Trigonal Mo3RuNi2Si3 from first principles

The starting structure is that of NiSi2 (Fm-3m), with 1/2 of the Si replaced by Mo and 1/3 of the Ni replaced by Ru in one ordered arrangement.

Method
PBE: plane-wave DFT (VASP), gave the structure
SevenNet-l3i5: machine-learned potential, relaxed for itself

Computing times, on virtual CPUs of a shared server
Method | k-points | One run
PBE (VASP) | 9×9×3 | 3.1 min on 1 CPU
SevenNet-l3i5 | n/a | under 1 s on 1 CPU
One run is the wall time to compute the 9-atom cell from scratch, at fixed geometry with those k-points, plus any analysis of its bands, orbitals and charges, which differs between methods.

The density of states is a broadened average over interpolated bands, and can be 20% or more from the value at the Fermi level itself. The properties listed below are for a state with no moment on Ni.

Structure
The crystal is trigonal (P3m1). Its primitive cell in POSCAR format:
Mo3RuNi2Si3
1.0
-1.9774 -3.425 0
3.9548 0 0
0 0 10.1048
Si Ni Mo Ru
3 2 3 1
Direct
0.3333 0.6667 0.586
0 0 0.2463
0.3333 0.6667 0.082
0 0 0.0167
0.6667 0.3333 0.6532
0.6667 0.3333 0.9162
0 0 0.7536
0.6667 0.3333 0.4142
0.3333 0.6667 0.3317

Properties
Property | PBE | SevenNet-l3i5
Formation energy (eV/atom) | −0.048 | −0.145
Volume per atom (Å³) | 15.21 | 14.99
Density of states at E_F (states/eV per atom) | 0.31 | n/a

It has no band gap in PBE.

Stability
At 0 K, SevenNet-l3i5 finds it unstable, with imaginary vibration at the zone centre (down to 40i cm⁻¹).